Relaxed structures: GaPSSe3

Biaxial strain was applied to GaPSSe3 in the (001) plane. Positive strain is tensile. Indices refer to the conventional cell of the ordered crystal (P1). On the tetragonal axes of the simpler crystal in which S and Se aren't told apart, (001) is of the type {001}. The atoms and the rest of the lattice relaxed, so that the only stress is the imposed one.

GaPSSe3 (P1), relaxed in AM05 (VASP):
6
Lattice="-5.773 -0.0089 -0.0081 0.0045 5.8824 0.0015 2.7828 -2.9408 -4.5578" pbc="T T T"
Se -1.307 -1.593 -3.458
S 1.253 1.669 -3.373
P 0.013 2.913 -2.308
Se -1.384 1.631 -1.154
Se -4.411 4.238 -1.16
Ga -0.006 0.002 0

GaPSSe3 (P1), relaxed in vdW-DF3-opt1 (Quantum ESPRESSO):
6
Lattice="-5.5767 0.0119 0.0033 -0.0164 5.6422 -0.0035 2.7073 -2.8271 -4.6518" pbc="T T T"
Se -1.228 -1.414 -3.529
S 1.193 1.49 -3.453
P 0.008 2.788 -2.361
Se -1.443 1.584 -1.164
Se -4.172 4.08 -1.168
Ga -0.012 -0.001 -0.001

GaPSSe3 (P1), +0.5% biaxial strain in the (001) plane, relaxed in r2SCAN (our DFT code):
6
Lattice="-5.7965 -0.0014 0.0007 -0.0031 5.8908 -0.0084 2.805 -2.9409 -4.5575" pbc="T T T"
Se -1.314 -1.594 -3.434
S 1.251 1.685 -3.391
P 0.013 2.923 -2.315
Se -1.368 1.629 -1.164
Se -4.44 4.254 -1.155
Ga -0.002 0.001 0

GaPSSe3 (P1), +0.5% biaxial strain in the (001) plane, relaxed in PBEsol (our DFT code):
6
Lattice="-5.6616 0 0.0001 -0.0045 5.7473 -0.0006 2.74 -2.876 -4.5531" pbc="T T T"
Se -1.257 -1.492 -3.46
S 1.219 1.567 -3.379
P 0.011 2.843 -2.307
Se -1.419 1.608 -1.143
Se -4.273 4.14 -1.141
Ga -0.009 0.002 0

GaPSSe3 (P1), +0.5% biaxial strain in the (001) plane, relaxed in AM05 (VASP):
6
Lattice="-5.8007 -0.0089 -0.0081 0.0045 5.9109 0.0007 2.7963 -2.9544 -4.5367" pbc="T T T"
Se -1.315 -1.609 -3.441
S 1.259 1.687 -3.359
P 0.013 2.928 -2.298
Se -1.381 1.638 -1.15
Se -4.441 4.259 -1.154
Ga -0.006 0.002 0

GaPSSe3 (P1), +0.5% biaxial strain in the (001) plane, relaxed in vdW-DF3-opt1 (Quantum ESPRESSO):
6
Lattice="-5.6029 0.0116 0.0038 -0.0162 5.6701 -0.0039 2.7203 -2.8407 -4.6259" pbc="T T T"
Se -1.236 -1.429 -3.509
S 1.199 1.506 -3.436
P 0.009 2.803 -2.348
Se -1.441 1.59 -1.158
Se -4.198 4.1 -1.16
Ga -0.011 0 -0.001

GaPSSe3 (P1), +1% biaxial strain in the (001) plane, relaxed in r2SCAN (our DFT code):
6
Lattice="-5.8254 -0.0014 0.0005 -0.0031 5.9201 -0.0089 2.8188 -2.9553 -4.5334" pbc="T T T"
Se -1.322 -1.611 -3.416
S 1.257 1.703 -3.376
P 0.013 2.939 -2.303
Se -1.366 1.637 -1.158
Se -4.47 4.275 -1.148
Ga -0.002 0.001 0

GaPSSe3 (P1), +1% biaxial strain in the (001) plane, relaxed in PBEsol (our DFT code):
6
Lattice="-5.6898 0 0.0002 -0.0045 5.7759 -0.0013 2.7536 -2.8898 -4.5282" pbc="T T T"
Se -1.265 -1.507 -3.44
S 1.225 1.584 -3.362
P 0.011 2.858 -2.294
Se -1.416 1.615 -1.137
Se -4.303 4.161 -1.134
Ga -0.009 0.002 0

GaPSSe3 (P1), +1% biaxial strain in the (001) plane, relaxed in AM05 (VASP):
6
Lattice="-5.8296 -0.009 -0.0084 0.0045 5.9403 -0.0001 2.8101 -2.9684 -4.5147" pbc="T T T"
Se -1.324 -1.626 -3.423
S 1.264 1.705 -3.346
P 0.013 2.943 -2.287
Se -1.377 1.645 -1.145
Se -4.472 4.281 -1.148
Ga -0.005 0.002 0

GaPSSe3 (P1), +1% biaxial strain in the (001) plane, relaxed in vdW-DF3-opt1 (Quantum ESPRESSO):
6
Lattice="-5.6308 0.0117 0.0041 -0.0163 5.6983 -0.0049 2.7341 -2.8541 -4.5985" pbc="T T T"
Se -1.243 -1.443 -3.488
S 1.205 1.522 -3.418
P 0.009 2.818 -2.335
Se -1.44 1.597 -1.152
Se -4.227 4.121 -1.152
Ga -0.011 0 -0.002

GaPSSe3 (P1), +1.5% biaxial strain in the (001) plane, relaxed in r2SCAN (our DFT code):
6
Lattice="-5.8542 -0.0014 0.0001 -0.0032 5.9494 -0.0095 2.8322 -2.9697 -4.5095" pbc="T T T"
Se -1.33 -1.627 -3.398
S 1.262 1.72 -3.361
P 0.013 2.954 -2.292
Se -1.363 1.644 -1.151
Se -4.501 4.297 -1.142
Ga -0.001 0.002 -0.001

GaPSSe3 (P1), +1.5% biaxial strain in the (001) plane, relaxed in PBEsol (our DFT code):
6
Lattice="-5.7179 0 0.0002 -0.0045 5.8045 -0.0007 2.7671 -2.9046 -4.504" pbc="T T T"
Se -1.273 -1.524 -3.423
S 1.232 1.6 -3.344
P 0.011 2.873 -2.281
Se -1.414 1.622 -1.13
Se -4.333 4.182 -1.126
Ga -0.008 0.002 0

GaPSSe3 (P1), +1.5% biaxial strain in the (001) plane, relaxed in AM05 (VASP):
6
Lattice="-5.8584 -0.009 -0.0084 0.0045 5.9697 -0.0011 2.8239 -2.9825 -4.493" pbc="T T T"
Se -1.332 -1.642 -3.406
S 1.27 1.724 -3.333
P 0.013 2.959 -2.277
Se -1.374 1.651 -1.14
Se -4.504 4.302 -1.141
Ga -0.004 0.003 0

GaPSSe3 (P1), +1.5% biaxial strain in the (001) plane, relaxed in vdW-DF3-opt1 (Quantum ESPRESSO):
6
Lattice="-5.6586 0.0117 0.004 -0.0164 5.7265 -0.0057 2.7474 -2.8677 -4.5712" pbc="T T T"
Se -1.251 -1.458 -3.466
S 1.21 1.538 -3.4
P 0.009 2.832 -2.321
Se -1.438 1.604 -1.145
Se -4.255 4.142 -1.146
Ga -0.01 0 -0.002

GaPSSe3 (P1), +1.5% biaxial strain in the (001) plane, other dimensions held, relaxed in r2SCAN (our DFT code):
6
Lattice="-5.8542 -0.0014 0.0005 -0.0031 5.9495 -0.0075 2.8328 -2.9711 -4.5821" pbc="T T T"
Se -1.331 -1.636 -3.45
S 1.266 1.729 -3.406
P 0.013 2.953 -2.327
Se -1.355 1.641 -1.175
Se -4.511 4.298 -1.162
Ga -0.002 0.002 0

GaPSSe3 (P1), +1.5% biaxial strain in the (001) plane, other dimensions held, relaxed in PBEsol (our DFT code):
6
Lattice="-5.718 0 -0.0001 -0.0045 5.8045 0 2.7671 -2.9051 -4.5782" pbc="T T T"
Se -1.273 -1.532 -3.476
S 1.236 1.61 -3.392
P 0.011 2.873 -2.319
Se -1.406 1.617 -1.157
Se -4.344 4.183 -1.147
Ga -0.008 0.003 0

GaPSSe3 (P1), +1.5% biaxial strain in the (001) plane, other dimensions held, relaxed in AM05 (VASP):
6
Lattice="-5.8585 -0.009 -0.0089 0.0045 5.9697 0.0021 2.8236 -2.9849 -4.5583" pbc="T T T"
Se -1.333 -1.653 -3.454
S 1.274 1.731 -3.371
P 0.013 2.958 -2.308
Se -1.366 1.648 -1.161
Se -4.513 4.304 -1.161
Ga -0.005 0.003 0

GaPSSe3 (P1), +1.5% biaxial strain in the (001) plane, other dimensions held, relaxed in vdW-DF3-opt1 (Quantum ESPRESSO):
6
Lattice="-5.6587 0.0117 0.0036 -0.0164 5.7265 -0.0038 2.7472 -2.869 -4.6522" pbc="T T T"
Se -1.251 -1.468 -3.527
S 1.214 1.548 -3.451
P 0.008 2.833 -2.361
Se -1.43 1.6 -1.172
Se -4.267 4.142 -1.167
Ga -0.01 0.001 0
